Relaxed structures: SrCa2In2Ge

One point defect at a time was put into SrCa2In2Ge: Ge vacancy; In vacancy. The perfect cell has 36 atoms. Its lattice was held, and the atoms relaxed.

SrCa2In2Ge (Cmcm), relaxed in r2SCAN+D3(BJ):
{"group": "Cmcm", "cell": {"a": 4.539, "b": 11.705, "c": 13.474}, "sites": [["Ca", "8f", 0, 0.1314, 0.5963], ["Ge", "4c", 0, 0.4368, 0.25], ["In", "8f", 0, 0.4193, 0.5821], ["Sr", "4c", 0, 0.1559, 0.25]]}

A neutral Ge vacancy in SrCa2In2Ge (Cmcm), 36-atom cell, relaxed in r2SCAN:
{"group": "Amm2", "cell": {"a": 13.545, "b": 13.743, "c": 11.779}, "sites": [["Ca", "4c", 0.1534, 0, 0.2014], ["Ca", "4c", 0.3461, 0, 0.4653], ["Ca", "8f", 0.1524, 0.1681, 0.703], ["Ca", "8f", 0.3353, 0.1742, 0.9651], ["Ge", "2a", 0, 0, 0.7687], ["Ge", "4d", 0, 0.1649, 0.2692], ["Ge", "4e", 0.5, 0.1703, 0.3981], ["In", "4c", 0.169, 0, 0.9151], ["In", "4c", 0.33, 0, 0.7534], ["In", "8f", 0.1664, 0.1641, 0.4128], ["In", "8f", 0.3319, 0.1655, 0.2509], ["Sr", "2a", 0, 0, 0.4897], ["Sr", "2b", 0.5, 0, 0.1841], ["Sr", "4d", 0, 0.1665, 0.9866], ["Sr", "4e", 0.5, 0.1674, 0.6777]]}

A neutral Ge vacancy in SrCa2In2Ge (Cmcm), 36-atom cell, relaxed in PBEsol:
{"group": "Amm2", "cell": {"a": 13.438, "b": 13.514, "c": 11.675}, "sites": [["Ca", "4c", 0.153, 0, 0.2007], ["Ca", "4c", 0.3469, 0, 0.4657], ["Ca", "8f", 0.1522, 0.1684, 0.7028], ["Ca", "8f", 0.3365, 0.1732, 0.9652], ["Ge", "2a", 0, 0, 0.77], ["Ge", "4d", 0, 0.1647, 0.2696], ["Ge", "4e", 0.5, 0.1704, 0.3976], ["In", "4c", 0.169, 0, 0.9157], ["In", "4c", 0.33, 0, 0.7524], ["In", "8f", 0.1669, 0.1633, 0.4141], ["In", "8f", 0.3315, 0.1657, 0.2499], ["Sr", "2a", 0, 0, 0.4916], ["Sr", "2b", 0.5, 0, 0.1818], ["Sr", "4d", 0, 0.1671, 0.9875], ["Sr", "4e", 0.5, 0.1672, 0.6767]]}

A neutral Ge vacancy in SrCa2In2Ge (Cmcm), 36-atom cell, relaxed in r2SCAN+D3(BJ):
{"group": "Amm2", "cell": {"a": 13.474, "b": 13.616, "c": 11.705}, "sites": [["Ca", "4c", 0.1534, 0, 0.2009], ["Ca", "4c", 0.3462, 0, 0.4659], ["Ca", "8f", 0.1526, 0.1681, 0.7026], ["Ca", "8f", 0.3357, 0.1737, 0.9653], ["Ge", "2a", 0, 0, 0.7691], ["Ge", "4d", 0, 0.1649, 0.2693], ["Ge", "4e", 0.5, 0.1704, 0.398], ["In", "4c", 0.169, 0, 0.9155], ["In", "4c", 0.3302, 0, 0.7536], ["In", "8f", 0.1667, 0.1638, 0.4133], ["In", "8f", 0.3318, 0.1653, 0.2505], ["Sr", "2a", 0, 0, 0.4904], ["Sr", "2b", 0.5, 0, 0.1818], ["Sr", "4d", 0, 0.1667, 0.987], ["Sr", "4e", 0.5, 0.1672, 0.6775]]}

A neutral In vacancy in SrCa2In2Ge (Cmcm), 36-atom cell, relaxed in r2SCAN:
35
Lattice="6.8715 -5.8893 0 -6.8715 -5.8893 0 0 0 -13.5447" pbc="T T T"
In -4.581 -4.933 -12.434
In 0.014 -4.938 -12.424
In 4.567 -4.938 -12.424
Ca 2.291 -7.419 -12.257
Ca -2.296 -7.437 -12.242
Ca 0.006 -1.548 -12.242
Sr 0.013 -9.981 -10.156
Ge 0.01 -6.647 -10.162
Ge 4.571 -6.647 -10.162
Sr -2.303 -4.092 -10.156
Ge -4.581 -6.659 -10.135
Sr 2.291 -4.082 -10.114
Ca -2.222 -7.459 -8.127
Ca 2.291 -7.433 -8.061
Ca -0.069 -1.569 -8.127
In -0.043 -4.941 -7.855
In 4.624 -4.941 -7.855
In -4.581 -5.135 -7.799
In -0.006 -6.861 -5.669
In 4.587 -6.861 -5.669
Ca 2.291 -4.532 -5.488
Ca 0.091 -10.249 -5.435
Ca -2.381 -4.36 -5.435
Sr -2.357 -7.615 -3.464
Sr 0.066 -1.726 -3.464
Ge 0.008 -5.095 -3.422
Ge 4.573 -5.095 -3.422
Sr 2.291 -7.715 -3.35
Ge -4.581 -5.078 -3.277
Ca -0.022 -10.175 -1.309
Ca -2.269 -4.286 -1.309
Ca 2.291 -4.323 -1.316
In -4.581 -6.814 -1.111
In -0.044 -6.794 -1.135
In 4.625 -6.794 -1.135

A neutral In vacancy in SrCa2In2Ge (Cmcm), 36-atom cell, relaxed in PBEsol:
35
Lattice="6.7568 -5.8373 0 -6.7568 -5.8373 0 0 0 -13.4384" pbc="T T T"
In -4.505 -4.88 -12.346
In 0.008 -4.885 -12.33
In 4.496 -4.885 -12.33
Ca 2.252 -7.358 -12.167
Ca -2.259 -7.378 -12.136
Ca 0.007 -1.541 -12.136
Sr 0.02 -9.884 -10.071
Ge -4.505 -6.594 -10.056
Ge 0.01 -6.584 -10.081
Ge 4.495 -6.584 -10.081
Sr -2.272 -4.046 -10.071
Sr 2.252 -4.038 -10.035
Ca -2.191 -7.399 -8.054
Ca -0.061 -1.561 -8.054
Ca 2.252 -7.378 -8.005
In -0.048 -4.889 -7.79
In 4.553 -4.889 -7.79
In -4.505 -5.08 -7.715
In 0.017 -6.811 -5.628
In 4.488 -6.811 -5.628
Ca 2.252 -4.454 -5.45
Ca 0.084 -10.154 -5.387
Ca -2.336 -4.317 -5.387
Sr -2.327 -7.557 -3.456
Sr 0.075 -1.72 -3.456
Ge 0.008 -5.057 -3.398
Ge 4.496 -5.057 -3.398
Sr 2.252 -7.657 -3.317
Ge -4.505 -5.035 -3.256
Ca -0.025 -10.08 -1.303
Ca 2.252 -4.282 -1.308
Ca -2.227 -4.243 -1.303
In -4.505 -6.774 -1.098
In -0.055 -6.748 -1.124
In 4.56 -6.748 -1.124

A neutral In vacancy in SrCa2In2Ge (Cmcm), 36-atom cell, relaxed in r2SCAN+D3(BJ):
35
Lattice="6.8081 -5.8524 0 -6.8081 -5.8524 0 0 0 -13.4742" pbc="T T T"
In -4.539 -4.896 -12.372
In 0.01 -4.903 -12.361
In 4.529 -4.903 -12.361
Ca -2.276 -7.397 -12.177
Ca 2.269 -7.377 -12.199
Ca 0.007 -1.544 -12.177
Sr 0.017 -9.914 -10.099
Ge -4.539 -6.617 -10.083
Ge 0.01 -6.605 -10.107
Ge 4.529 -6.605 -10.107
Sr -2.286 -4.062 -10.099
Sr 2.269 -4.055 -10.061
Ca -2.208 -7.419 -8.077
Ca -0.061 -1.567 -8.077
Ca 2.269 -7.398 -8.018
In -0.047 -4.907 -7.811
In 4.585 -4.907 -7.811
In -4.539 -5.106 -7.747
In 0.001 -6.822 -5.642
In 4.537 -6.822 -5.642
Ca 2.269 -4.481 -5.467
Ca 0.093 -10.183 -5.406
Ca -2.362 -4.331 -5.406
Sr -2.344 -7.57 -3.459
Sr 0.074 -1.718 -3.459
Ge 0.008 -5.063 -3.407
Ge 4.531 -5.063 -3.407
Sr 2.269 -7.668 -3.33
Ge -4.539 -5.046 -3.261
Ca -0.023 -10.104 -1.301
Ca -2.246 -4.251 -1.301
Ca 2.269 -4.292 -1.306
In -4.539 -6.778 -1.104
In -0.05 -6.756 -1.129
In 4.589 -6.756 -1.129
